Crystal record: Cu5Co3 (P-6m2)

Cu5Co3 was derived from Cu5Al3 (P-6m2; itself made from IrAl3 by substitution) by replacing Al by Co.

PBE: plane-wave DFT, gave the structure
SevenNet-l3i5: machine-learned potential, relaxed for itself
r2SCAN: meta-GGA DFT, at the PBE geometry

Computing times, on virtual CPUs of a shared Intel Xeon (Granite Rapids) server
Method | k-points | One run
PBE | 11×11×5 | 2.2 min on 4 CPUs
r2SCAN | 11×11×5 | 4.6 min on 2 CPUs
SevenNet-l3i5 | n/a | 1 s on 1 CPU
One run is the wall time to compute the 8-atom cell from scratch, at fixed geometry with those k-points, plus any analysis of its bands, orbitals and charges, which differs between methods.

A machine-learned potential finds that this structure, once disturbed, distorts and gains at least 173 meV per atom. The density of states is a broadened average over interpolated bands, and can be 20% or more from the value at the Fermi level itself. Bulk Cu5Co3 was computed with parallel spins. At its relaxed geometry under PBE, the lower of two antiparallel starts ends about 15 meV per magnetic atom higher, and no other order was tried.

Property | Method and value
Formation energy (eV/atom) | PBE gives 0.416, SevenNet-l3i5 gives 0.326
Spin moment per atom (μB) | PBE gives 0.62, r2SCAN gives 0.71
Volume per atom (Å³) | PBE gives 12.61, SevenNet-l3i5 gives 12.39
Bulk modulus (GPa) | SevenNet-l3i5 gives 164
Density of states at E_F (states/eV per atom) | PBE gives 1.13, r2SCAN gives 0.72

It has no band gap in PBE, and the states at the Fermi level are mainly Co d.

At 0 K, SevenNet-l3i5 finds it unstable, with imaginary vibration at the zone centre (down to 86i cm⁻¹). In PBE it is unstable against its elements.

data_Cu5Co3
_symmetry_space_group_name_H-M 'P-6m2'
_symmetry_Int_Tables_number 187
_cell_length_a 4.047
_cell_length_b 4.047
_cell_length_c 7.113
_cell_angle_alpha 90
_cell_angle_beta 90
_cell_angle_gamma 120
loop_
_atom_site_label
_atom_site_fract_x
_atom_site_fract_y
_atom_site_fract_z
Co1 0 0 0.5
Co2 0.6667 0.3333 0.1582
Cu1 0 0 0
Cu2 0.3333 0.6667 0.3314
Cu3 0.3333 0.6667 0
Cu4 0.6667 0.3333 0.5